Hf5TaN6 (Amm2)

The starting structure is that of HfN (P6_3/mmc), with 1/6 of the Hf replaced by Ta in one ordered arrangement.

How was it computed?
Structure relaxed by PBE in the program VASP. Relaxed separately: the machine-learned potential SevenNet-0.

Computing times, on virtual CPUs of a shared server
Method | k-points | One run
PBE (VASP) | 10×6×10 | 3.4 min on 4 CPUs
SevenNet-0 | n/a | under 1 s on 1 CPU
One run is the wall time to compute the 12-atom cell from scratch, at fixed geometry with those k-points, plus any analysis of its bands, orbitals and charges, which differs between methods.

The density of states is a broadened average over interpolated bands, and can be 20% or more from the value at the Fermi level itself.

Where are the atoms?
The crystal is orthorhombic (Amm2). Its primitive cell in extended XYZ format, in Å:
12
Lattice="-3.1183 0 0 0 -5.4594 0 1.5592 0 8.1081" pbc="T T T"
N 0 -4.096 0.002
N 0 -1.364 0.002
N 0 -4.107 5.375
N 0 -1.352 5.375
N -1.559 -4.113 2.733
N -1.559 -1.346 2.733
Hf 0 -2.73 7.209
Hf -1.559 0 6.283
Hf -1.559 -2.73 4.499
Hf 0 -2.73 1.793
Hf -1.559 0 0.919
Ta 0 0 3.614

What does the calculation predict?
Formation energy (eV/atom): PBE gives −1.607, SevenNet-0 gives −1.655
Volume per atom (Å³): PBE gives 11.50, SevenNet-0 gives 11.53
Bulk modulus (GPa): SevenNet-0 gives 298
Density of states within 0.4 eV of E_F (states/eV per atom): PBE gives 0.28

It has no band gap in PBE.

What is known of its stability?
At 0 K, SevenNet-0 finds no imaginary vibration in a supercell of 48 atoms.